Relaxed structures: Hg2O

In Hg2O, every Hg atom was replaced by Na, Ag or In. Each began in the structure of Hg2O, and the atoms and the lattice relaxed within its symmetry.

In2O (Pn-3m), held on the lattice of Hg2O, relaxed in PBEsol (VASP):
{"group": "Pn-3m", "origin": 2, "cell": {"a": 5.148}, "sites": [["In", "4c", 0, 0, 0.5], ["O", "2a", 0.25, 0.25, 0.25]]}
